Relaxed structures: InGa3Al2P6

One point defect at a time was put into InGa3Al2P6: Al vacancy (site 2 of 2); P vacancy (site 6 of 6); P interstitial. The perfect cell has 24 atoms. Its lattice was held, and the atoms relaxed.

InGa3Al2P6 (P1), relaxed in PBE (VASP):
24
Lattice="0 7.8877 0 2.2801 3.9438 -6.4398 -7.9823 -1.9719 -6.4405" pbc="T T T"
Ga -5.678 5.916 -12.853
Ga -5.678 9.86 -12.853
Ga -3.463 1.972 -9.656
Ga -6.801 3.944 -9.667
Ga -3.463 5.915 -9.656
Ga -6.801 7.888 -9.667
P -4.571 3.943 -8.859
P -4.571 7.887 -8.859
P -1.263 5.916 -8.783
P -1.263 9.86 -8.783
Al -4.581 0 -6.457
Al -4.581 3.944 -6.457
Al -1.145 1.972 -6.439
Al -1.145 5.916 -6.439
P -2.292 3.944 -5.757
P -2.292 7.888 -5.757
P -5.686 1.972 -5.623
P -5.686 5.916 -5.623
P 1.132 5.916 -5.642
P 1.132 9.86 -5.642
In -2.27 3.944 -3.224
In -2.27 7.888 -3.224
P 0.123 3.943 -2.371
P 0.123 7.887 -2.371

A neutral Al vacancy (site 2 of 2) in InGa3Al2P6 (P1), 24-atom cell, spin-polarized, relaxed in PBE (VASP):
23
Lattice="0 7.8877 0 2.2801 3.9438 -6.4398 -7.9823 -1.9719 -6.4405" pbc="T T T"
Ga -5.691 9.829 -12.839
Ga -6.814 3.949 -9.688
Ga -3.466 5.92 -9.679
Ga -3.411 1.977 -9.599
P -4.576 3.956 -8.875
P -1.237 5.923 -8.86
P -4.58 7.889 -8.878
P -1.329 9.861 -8.418
Al -4.558 3.972 -6.473
Al -1.071 5.899 -6.518
Al -4.587 7.868 -6.477
Ga -7.945 2.01 -6.426
P -2.28 4.007 -5.797
P -2.317 7.757 -5.773
P 1.174 5.928 -5.665
P 1.138 9.854 -5.66
P -5.651 1.979 -5.648
P -5.684 5.913 -5.585
Ga 1.144 9.864 -3.283
In -2.311 4.048 -3.233
In -2.312 7.79 -3.209
P 0.108 3.953 -2.391
P 0.115 7.889 -2.371

A neutral P vacancy (site 6 of 6) in InGa3Al2P6 (P1), 24-atom cell, relaxed in PBE (VASP):
23
Lattice="0 7.8877 0 2.2801 3.9438 -6.4398 -7.9823 -1.9719 -6.4405" pbc="T T T"
Ga -3.473 5.929 -9.653
Ga -3.459 1.963 -9.627
Ga -6.812 3.937 -9.647
P -4.568 3.946 -8.855
P -4.628 7.891 -8.905
P -1.272 5.916 -8.777
P -1.244 9.856 -8.708
Al -4.593 0.017 -6.491
Al -4.564 3.935 -6.456
Ga -7.947 -1.946 -6.434
Al -1.139 5.911 -6.434
Ga 2.277 7.887 -6.43
Al -1.083 9.845 -6.358
P -2.26 3.931 -5.728
P -2.273 7.886 -5.732
P -5.698 1.981 -5.623
P -5.658 5.919 -5.611
P 1.131 5.912 -5.629
Ga 1.116 9.86 -3.445
In -2.269 3.952 -3.194
In -2.274 7.877 -3.196
P 0.125 3.925 -2.383
P 0.129 7.901 -2.385

A neutral P interstitial in InGa3Al2P6 (P1), 24-atom cell, spin-polarized, relaxed in PBE (VASP):
25
Lattice="0 7.8877 0 2.2801 3.9438 -6.4398 -7.9823 -1.9719 -6.4405" pbc="T T T"
Ga -3.464 5.892 -9.751
Ga -6.782 7.756 -9.697
Ga -3.392 9.794 -9.691
Ga -6.675 3.799 -9.586
P -4.462 3.885 -8.895
P -1.291 5.89 -8.905
P -4.561 7.846 -8.927
P -1.196 9.838 -8.848
P 1.309 5.66 -6.959
Al -1.213 6.007 -6.554
Ga -7.912 2.076 -6.515
Al -4.492 3.903 -6.502
Ga -7.763 5.734 -6.486
Al -4.623 7.89 -6.538
Al -1.131 9.869 -6.515
P -2.215 3.969 -5.826
P -2.378 7.959 -5.839
P -5.702 1.962 -5.701
P 1.136 9.877 -5.675
P -5.574 5.864 -5.65
P 0.66 6.677 -5.154
In -2.252 3.91 -3.304
In -2.206 7.87 -3.294
P 0.143 3.851 -2.459
P 0.2 7.721 -2.418
